Cd6HgSe3Te4 (R3m)

The starting structure is that of CdTe (F-43m), with 1/7 of the Cd replaced by Hg and 3/7 of the Te replaced by Se in one ordered arrangement.

Method
We optimised the atoms and lattice with plane-wave HSE06 in our DFT code, keeping the symmetry. For comparison we relaxed it with r2SCAN (our DFT code).

Computing times, on virtual CPUs of a shared AMD EPYC server
Method | k-points | One run
HSE06 (our DFT code) | 7×7×7 | 4.1 min on 16 CPUs
r2SCAN (our DFT code) | 7×7×7 | 3 min on 4 CPUs
TM (VASP) | 7×7×7 | not given
HSEsol (our DFT code) | 4×4×4 | 94 s on 12 CPUs
One run is the wall time to compute the 14-atom cell from scratch, at fixed geometry with those k-points, plus any analysis of its bands, orbitals and charges, which differs between methods. Semilocal runs correct the energies, forces and stresses of HSEsol (our DFT code) for a coarse k-mesh, and a single run's time leaves them out.

Spin-orbit coupling is left out of the properties listed below, though the crystal holds Hg and Te. For the thermal conductivity, force constants were fitted to randomly displaced supercells, with k-meshes of their own, for the phonons' Boltzmann equation with three-phonon, four-phonon and isotope scattering. The crystal is perfect, ordered and at its 0 K volume, and conduction and scattering by electrons are left out. With r2SCAN or PBEsol, half of about 90 measured crystals came within a fifth and nine in ten within a factor of 2, not counting the softest and most anharmonic, for which no value is given. Heat that tunnels between modes is added, by Wigner's formula. Where a gap was too narrow for Born charges, long-range dipole forces are left out, which in tests changed a value by up to about 10%. A random alloy can conduct several times less than an ordered one, and tens of times less if its masses differ widely.

Structure
data_Cd6HgSe3Te4
_symmetry_space_group_name_H-M 'R3m'
_symmetry_Int_Tables_number 160
_cell_length_a 4.517
_cell_length_b 4.517
_cell_length_c 77.398
_cell_angle_alpha 90
_cell_angle_beta 90
_cell_angle_gamma 120
loop_
_atom_site_label
_atom_site_fract_x
_atom_site_fract_y
_atom_site_fract_z
Se1 0 0 0.0344
Se2 0 0 0.1788
Se3 0 0 0.3234
Cd1 0 0 0.9999
Cd2 0 0 0.7111
Cd3 0 0 0.4279
Cd4 0 0 0.1445
Cd5 0 0 0.8555
Cd6 0 0 0.5723
Te1 0 0 0.7478
Te2 0 0 0.4644
Te3 0 0 0.8923
Te4 0 0 0.6089
Hg1 0 0 0.2888

Properties
Band gap (eV): HSE06 gives 0.73, r2SCAN gives 0.37
Formation energy (eV/atom): HSE06 gives −0.603, r2SCAN gives −0.574
Volume per atom (Å³): HSE06 gives 32.56, r2SCAN gives 32.47
Mean lattice thermal conductivity at 300 K (W/(m K)): r2SCAN gives 1.84

Local-orbital LDA in the program CP2K disagrees on the band gap, giving 0.00 eV. PBEsol in our DFT code disagrees on the band gap, giving 0.00 eV.

Stability
At 0 K, PBEsol in our DFT code finds no imaginary vibration at the zone centre, though the machine-learned potential SevenNet-l3i5+D3(BJ) finds a vibration that is very soft or unstable.